Relaxed structures: MnPd2Co

In MnPd2Co, every Mn atom was replaced by Ni or Re. Each began in the structure of MnPd2Co, and the atoms and the lattice relaxed within its symmetry.

MnPd2Co (I4/mmm), spin-polarized, relaxed in LDA (our DFT code):
{"group": "I4/mmm", "cell": {"a": 3.746, "c": 7.316}, "sites": [["Co", "2b", 0, 0, 0.5], ["Mn", "2a", 0, 0, 0], ["Pd", "4d", 0, 0.5, 0.25]]}

MnPd2Co (I4/mmm), spin-polarized, relaxed in r2SCAN (our DFT code):
{"group": "I4/mmm", "cell": {"a": 3.926, "c": 7.291}, "sites": [["Co", "2b", 0, 0, 0.5], ["Mn", "2a", 0, 0, 0], ["Pd", "4d", 0, 0.5, 0.25]]}

NiPd2Co (I4/mmm), spin-polarized, relaxed in LDA (our DFT code):
{"group": "I4/mmm", "cell": {"a": 3.703, "c": 7.151}, "sites": [["Co", "2b", 0, 0, 0.5], ["Ni", "2a", 0, 0, 0], ["Pd", "4d", 0, 0.5, 0.25]]}

NiPd2Co (I4/mmm), spin-polarized, relaxed in r2SCAN (our DFT code) (doubtful: it relaxed to a cell whose proportions differ from the given one's by over 8%):
{"group": "I4/mmm", "cell": {"a": 3.931, "c": 6.813}, "sites": [["Co", "2b", 0, 0, 0.5], ["Ni", "2a", 0, 0, 0], ["Pd", "4d", 0, 0.5, 0.25]]}

RePd2Co (I4/mmm), held on the lattice of MnPd2Co, spin-polarized, relaxed in PBEsol (VASP) (doubtful):
{"group": "I4/mmm", "cell": {"a": 3.799, "c": 7.389}, "sites": [["Co", "2b", 0, 0, 0.5], ["Pd", "4d", 0, 0.5, 0.25], ["Re", "2a", 0, 0, 0]]}
